Crystal record: K2AuPCl6 (Fm-3m)

K2AuPCl6 was modelled from Cs2AgSbCl6 (Fm-3m) by replacing Cs by K, then replacing Ag by Au, then replacing Sb by P.

The geometry is from r2SCAN (VASP, 450 eV cutoff) under symmetry constraints. Values from PBEsol (VASP) and the machine-learned potential PET-OMat-S follow a separate relaxation.

Computing times, on virtual CPUs of a shared server
Method | k-points | One run
r2SCAN (VASP) | 5×5×5 | not given
r2SCAN (GPAW) | 5×5×5 | 2.1 min on 6 CPUs
PBEsol (VASP) | 5×5×5 | not given
LAK (VASP) | 5×5×5 | not given
PET-OMat-S | n/a | under 1 s on 1 CPU
One run is the wall time to compute the 10-atom cell from scratch, at fixed geometry with those k-points, plus any analysis of its bands, orbitals and charges, which differs between methods.

A machine-learned potential finds that this structure, once disturbed, distorts and gains at least 113 meV per atom. The density of states is a broadened average over interpolated bands, and can be 20% or more from the value at the Fermi level itself. The formation energy's elemental references include orthorhombic P.

The crystal is cubic, Fm-3m (No. 225), with a = 10.090 Å. Its sites are Cl 24e (0, 0, 0.2392); Au 4b (0, 0, 1/2); P 4a (0, 0, 0); K 8c (1/4, 1/4, 1/4).

Property | Method and value
Formation energy (eV/atom) | r2SCAN gives −1.125, PBEsol gives −1.029, PET-OMat-S gives −1.127
Volume per atom (Å³) | r2SCAN gives 25.68, PBEsol gives 24.84, PET-OMat-S gives 26.43
Density of states at E_F (states/eV per atom) | r2SCAN gives 0.07, PBEsol gives 0.11

It has no band gap in r2SCAN.

At 0 K, PET-OMat-S finds it unstable against strain.